Relaxed structures: Ga7Te10

In Ga7Te10, one Ga atom in 14 (site 1 of 3) was replaced by Mn, Ag or Au. All runs used one cell of 34 atoms, in which the atoms and the lattice relaxed.

Ga7Te10 (R32), relaxed in PBEsol0:
{"group": "R32", "cell": {"a": 14.311, "c": 17.762}, "sites": [["Ga", "6c", 0, 0, 0.0694], ["Ga", "18f", 0.0053, 0.4169, 0.7491], ["Ga", "18f", 0.0778, 0.1926, 0.27], ["Te", "6c", 0, 0, 0.3327], ["Te", "9d", 0, 0.5865, 0], ["Te", "9e", 0, 0.1728, 0.5], ["Te", "18f", 0.0314, 0.4667, 0.3949], ["Te", "18f", 0.0539, 0.8636, 0.1288]]}

Mn substituting for Ga (site 1 of 3) in Ga7Te10 (R32), 1 in 14, spin-polarized, relaxed in r2SCAN:
{"group": "R3", "cell": {"a": 14.652, "c": 18.017}, "sites": [["Ga", "3a", 0, 0, 0.9352], ["Ga", "9b", 0.0045, 0.4147, 0.7495], ["Ga", "9b", 0.0757, 0.1926, 0.268], ["Ga", "9b", 0.0843, 0.3421, 0.584], ["Ga", "9b", 0.1901, 0.0718, 0.7299], ["Mn", "3a", 0, 0, 0.0802], ["Te", "3a", 0, 0, 0.3288], ["Te", "3a", 0, 0, 0.6677], ["Te", "9b", 0.0049, 0.1787, 0.4998], ["Te", "9b", 0.0293, 0.4656, 0.3935], ["Te", "9b", 0.0592, 0.8618, 0.1286], ["Te", "9b", 0.0894, 0.7543, 0.3334], ["Te", "9b", 0.1331, 0.3651, 0.9396], ["Te", "9b", 0.1882, 0.1309, 0.8699]]}

Mn substituting for Ga (site 1 of 3) in Ga7Te10 (R32), 1 in 14, spin-polarized, relaxed in PBEsol:
{"group": "R3", "cell": {"a": 14.326, "c": 17.603}, "sites": [["Ga", "3a", 0, 0, 0.94], ["Ga", "9b", 0.0019, 0.4164, 0.7489], ["Ga", "9b", 0.0801, 0.1935, 0.2669], ["Ga", "9b", 0.0863, 0.3389, 0.5838], ["Ga", "9b", 0.1907, 0.0761, 0.7307], ["Mn", "3a", 0, 0, 0.0844], ["Te", "3a", 0, 0, 0.3327], ["Te", "3a", 0, 0, 0.6632], ["Te", "9b", 0.0042, 0.1698, 0.4994], ["Te", "9b", 0.0299, 0.4666, 0.3975], ["Te", "9b", 0.0506, 0.8539, 0.1251], ["Te", "9b", 0.08, 0.7449, 0.3334], ["Te", "9b", 0.1334, 0.3654, 0.935], ["Te", "9b", 0.1887, 0.1396, 0.8725]]}

Mn substituting for Ga (site 1 of 3) in Ga7Te10 (R32), 1 in 14, spin-polarized, relaxed in r2SCAN+rVV10:
{"group": "R3", "cell": {"a": 14.437, "c": 17.813}, "sites": [["Ga", "3a", 0, 0, 0.9358], ["Ga", "9b", 0.001, 0.4153, 0.7491], ["Ga", "9b", 0.0797, 0.194, 0.2667], ["Ga", "9b", 0.0851, 0.3388, 0.5843], ["Ga", "9b", 0.1912, 0.0757, 0.731], ["Mn", "3a", 0, 0, 0.0816], ["Te", "3a", 0, 0, 0.329], ["Te", "3a", 0, 0, 0.6672], ["Te", "9b", 0.0053, 0.1727, 0.4997], ["Te", "9b", 0.03, 0.4649, 0.3961], ["Te", "9b", 0.0547, 0.8552, 0.1265], ["Te", "9b", 0.0832, 0.7478, 0.3333], ["Te", "9b", 0.1323, 0.3658, 0.937], ["Te", "9b", 0.1897, 0.1371, 0.8718]]}

Mn substituting for Ga (site 1 of 3) in Ga7Te10 (R32), 1 in 14, spin-polarized, relaxed in HSE06:
{"group": "R3", "cell": {"a": 14.694, "c": 18.085}, "sites": [["Ga", "3a", 0, 0, 0.9338], ["Ga", "9b", 0.0053, 0.4147, 0.7497], ["Ga", "9b", 0.0744, 0.1928, 0.2684], ["Ga", "9b", 0.0845, 0.3435, 0.5835], ["Ga", "9b", 0.1896, 0.0695, 0.729], ["Mn", "3a", 0, 0, 0.0813], ["Te", "3a", 0, 0, 0.328], ["Te", "3a", 0, 0, 0.6672], ["Te", "9b", 0.0051, 0.1803, 0.4999], ["Te", "9b", 0.0278, 0.4655, 0.3925], ["Te", "9b", 0.0607, 0.8617, 0.1303], ["Te", "9b", 0.0916, 0.7574, 0.335], ["Te", "9b", 0.1331, 0.3645, 0.9404], ["Te", "9b", 0.1875, 0.1286, 0.868]]}

Ag substituting for Ga (site 1 of 3) in Ga7Te10 (R32), 1 in 14, spin-polarized, relaxed in r2SCAN:
{"group": "R3", "cell": {"a": 14.695, "c": 17.838}, "sites": [["Ag", "3a", 0, 0, 0.0769], ["Ga", "3a", 0, 0, 0.9316], ["Ga", "9b", 0.0021, 0.415, 0.7508], ["Ga", "9b", 0.0764, 0.1923, 0.2645], ["Ga", "9b", 0.0834, 0.3418, 0.5859], ["Ga", "9b", 0.1897, 0.0705, 0.7305], ["Te", "3a", 0, 0, 0.3263], ["Te", "3a", 0, 0, 0.6687], ["Te", "9b", 0.0101, 0.1802, 0.5002], ["Te", "9b", 0.0284, 0.4642, 0.3964], ["Te", "9b", 0.0594, 0.8577, 0.1255], ["Te", "9b", 0.0915, 0.756, 0.3338], ["Te", "9b", 0.1328, 0.3665, 0.9389], ["Te", "9b", 0.189, 0.1322, 0.8724]]}

Ag substituting for Ga (site 1 of 3) in Ga7Te10 (R32), 1 in 14, spin-polarized, relaxed in PBEsol:
{"group": "R3", "cell": {"a": 14.352, "c": 17.503}, "sites": [["Ag", "3a", 0, 0, 0.0817], ["Ga", "3a", 0, 0, 0.9353], ["Ga", "9b", 0.081, 0.1934, 0.2641], ["Ga", "9b", 0.0839, 0.3336, 0.0835], ["Ga", "9b", 0.0856, 0.3386, 0.5849], ["Ga", "9b", 0.1901, 0.0738, 0.7309], ["Te", "3a", 0, 0, 0.3308], ["Te", "3a", 0, 0, 0.6633], ["Te", "9b", 0.0095, 0.1707, 0.4993], ["Te", "9b", 0.0279, 0.4648, 0.3993], ["Te", "9b", 0.0511, 0.8484, 0.1239], ["Te", "9b", 0.0819, 0.7474, 0.3356], ["Te", "9b", 0.1332, 0.3666, 0.9347], ["Te", "9b", 0.1897, 0.1409, 0.8734]]}

Ag substituting for Ga (site 1 of 3) in Ga7Te10 (R32), 1 in 14, spin-polarized, relaxed in r2SCAN+rVV10:
{"group": "R3", "cell": {"a": 14.459, "c": 17.669}, "sites": [["Ag", "3a", 0, 0, 0.0786], ["Ga", "3a", 0, 0, 0.9325], ["Ga", "9b", 0.0811, 0.1939, 0.2634], ["Ga", "9b", 0.0837, 0.3348, 0.0836], ["Ga", "9b", 0.0839, 0.3381, 0.5859], ["Ga", "9b", 0.1912, 0.0749, 0.7317], ["Te", "3a", 0, 0, 0.3268], ["Te", "3a", 0, 0, 0.6682], ["Te", "9b", 0.0099, 0.1732, 0.5001], ["Te", "9b", 0.0291, 0.4632, 0.3985], ["Te", "9b", 0.0548, 0.8511, 0.1238], ["Te", "9b", 0.0844, 0.7486, 0.3337], ["Te", "9b", 0.1322, 0.3676, 0.9364], ["Te", "9b", 0.1906, 0.1383, 0.8742]]}

Au substituting for Ga (site 1 of 3) in Ga7Te10 (R32), 1 in 14, spin-polarized, relaxed in r2SCAN:
{"group": "R3", "cell": {"a": 14.674, "c": 17.767}, "sites": [["Au", "3a", 0, 0, 0.077], ["Ga", "3a", 0, 0, 0.9357], ["Ga", "9b", 0.0023, 0.415, 0.7505], ["Ga", "9b", 0.0768, 0.1923, 0.2645], ["Ga", "9b", 0.0833, 0.3411, 0.5857], ["Ga", "9b", 0.1899, 0.0716, 0.731], ["Te", "3a", 0, 0, 0.3267], ["Te", "3a", 0, 0, 0.6687], ["Te", "9b", 0.0088, 0.1788, 0.5002], ["Te", "9b", 0.0291, 0.4642, 0.3967], ["Te", "9b", 0.0579, 0.8583, 0.124], ["Te", "9b", 0.0905, 0.7547, 0.3327], ["Te", "9b", 0.1327, 0.3667, 0.9382], ["Te", "9b", 0.1887, 0.1322, 0.8738]]}

Au substituting for Ga (site 1 of 3) in Ga7Te10 (R32), 1 in 14, spin-polarized, relaxed in PBEsol:
{"group": "R3", "cell": {"a": 14.336, "c": 17.479}, "sites": [["Au", "3a", 0, 0, 0.0811], ["Ga", "3a", 0, 0, 0.9379], ["Ga", "9b", 0.0813, 0.1935, 0.2641], ["Ga", "9b", 0.0838, 0.3336, 0.0835], ["Ga", "9b", 0.0854, 0.3382, 0.5851], ["Ga", "9b", 0.1905, 0.0751, 0.7316], ["Te", "3a", 0, 0, 0.3308], ["Te", "3a", 0, 0, 0.664], ["Te", "9b", 0.0087, 0.1699, 0.4995], ["Te", "9b", 0.0286, 0.4649, 0.3996], ["Te", "9b", 0.05, 0.8491, 0.1229], ["Te", "9b", 0.0814, 0.7457, 0.3336], ["Te", "9b", 0.1332, 0.3668, 0.9345], ["Te", "9b", 0.1897, 0.1409, 0.8744]]}

Au substituting for Ga (site 1 of 3) in Ga7Te10 (R32), 1 in 14, spin-polarized, relaxed in r2SCAN+rVV10:
{"group": "R3", "cell": {"a": 14.45, "c": 17.622}, "sites": [["Au", "3a", 0, 0, 0.0786], ["Ga", "3a", 0, 0, 0.9365], ["Ga", "9b", 0.081, 0.1937, 0.2634], ["Ga", "9b", 0.0831, 0.3343, 0.0834], ["Ga", "9b", 0.084, 0.3379, 0.5859], ["Ga", "9b", 0.1913, 0.0757, 0.7323], ["Te", "3a", 0, 0, 0.327], ["Te", "3a", 0, 0, 0.6684], ["Te", "9b", 0.009, 0.1726, 0.4999], ["Te", "9b", 0.0298, 0.4636, 0.3987], ["Te", "9b", 0.0538, 0.8522, 0.1225], ["Te", "9b", 0.0841, 0.748, 0.3325], ["Te", "9b", 0.1321, 0.3675, 0.936], ["Te", "9b", 0.1902, 0.138, 0.8753]]}
